Monoclinic Ru2Ni2SnGeSi2 from first principles

Ru2Ni2SnGeSi2 was modelled from RuNiGeSi (Pm; itself made from NiGe by substitution) by replacing 50% of the Ge by Sn in an ordered pattern.

The geometry is from PBE (420 eV cutoff) under symmetry constraints. Values from the machine-learned potential SevenNet-l3i5 and r2SCAN follow a separate relaxation.

Computing times, on virtual CPUs of a shared Intel Xeon (Granite Rapids) server
Method | k-points | One run
PBE | 7×13×6 | 4.2 min on 2 CPUs
r2SCAN | 7×13×6 | 3.4 min on 2 CPUs
HSE03 | 4×7×4 | 2.6 min on 4 CPUs
SevenNet-l3i5 | n/a | under 1 s on 1 CPU
One run is the wall time to compute the 8-atom cell from scratch, at fixed geometry with those k-points, plus any analysis of its bands, orbitals and charges, which differs between methods.

The properties listed below are for a state with no moment on Ni.

The crystal is monoclinic (Pm). Its primitive cell in POSCAR format:
Ru2Ni2SnGeSi2
1.0
5.6194 0 0.0102
0 3.1962 0
0.0131 0 6.5557
Si Ni Sn Ge Ru
2 2 1 1 2
Direct
0.6888 0 0.0605
0.3008 0.5 0.9412
0.5112 0.5 0.275
0.0019 0 0.8126
0.2019 0 0.44
0.8001 0.5 0.5622
0.5107 0 0.7302
0.9845 0.5 0.1784

Method | Formation energy (eV/atom) | Volume per atom (Å³) | Bulk modulus (GPa) | Shear modulus (GPa)
PBE | −0.335 | 14.72 | 156 | 76
SevenNet-l3i5 | −0.357 | 14.60 | 161 | 46
r2SCAN | −0.333 | 14.36 | n/a | n/a

It has no band gap in PBE.

At 0 K, PBE finds no imaginary vibration at the zone centre.